Orthorhombic MgSb2 from first principles

MgSb2 was built from MgP2 (Pna21) by replacing P by Sb.

The geometry is from r2SCAN (our DFT code, 500 eV cutoff) under symmetry constraints. Single-point runs followed with the hybrid HSE06 (VASP) and the hybrid HISS+SOC (our DFT code). Values from PBEsol (our DFT code) follow a separate relaxation.

Computing times, on virtual CPUs of a shared AMD EPYC server
Method | k-points | One run
r2SCAN (our DFT code) | 2×4×4 | 92 s on 1 CPU
PBEsol (our DFT code) | 2×4×4 | 61 s on 1 CPU
r2SCAN+D3(BJ)-ATM (our DFT code) | 2×4×4 | 60 s on 1 CPU
HLE17 (VASP) | 2×4×4 | not given
HSE06 (VASP) | 1×2×2 | not given
HISS+SOC (our DFT code) | 1×2×2 | 2.4 min on 4 CPUs
One run is the wall time to compute the 12-atom cell from scratch, at fixed geometry with those k-points, plus any analysis of its bands, orbitals and charges, which differs between methods.

HISS is a doubly range-separated hybrid on PBE, with exact exchange only at middle range.

Property | Method and value
Band gap (eV) | r2SCAN gives 1.20, HSE06 gives 1.51, PBEsol gives 0.91, HISS+SOC gives 1.60
Formation energy (eV/atom) | r2SCAN gives −0.225, PBEsol gives −0.085
Volume per atom (Å³) | r2SCAN gives 36.10, PBEsol gives 35.56
Mean static permittivity | r2SCAN gives 10.2
Bulk modulus (GPa) | PBEsol gives 33
Harmonic-mean electron mass (m_e) | r2SCAN gives 0.456, PBEsol gives 0.462
Harmonic-mean hole mass (m_e) | r2SCAN gives 0.64, PBEsol gives 0.59

In r2SCAN the gap is indirect; the valence edge is mainly Sb p.

At 0 K, r2SCAN finds no imaginary vibration at the zone centre, though the machine-learned potential MACE-MPA-0 finds a vibration that is very soft or unstable.

The crystal is orthorhombic (Pna21). Its primitive cell in POSCAR format:
MgSb2
1.0
11.1943 0 0
0 6.1931 0
0 0 6.2483
Mg Sb
4 8
Direct
0.1462 0.8935 0.9991
0.8538 0.1065 0.4991
0.3538 0.3935 0.4991
0.6462 0.6065 0.9991
0.0015 0.2415 0.8434
0.9985 0.7585 0.3434
0.4985 0.7415 0.3434
0.5015 0.2585 0.8434
0.1413 0.5716 0.6711
0.8587 0.4284 0.1711
0.3587 0.0716 0.1711
0.6413 0.9284 0.6711

Mg has 4 Sb at 2.83 to 2.87 Å.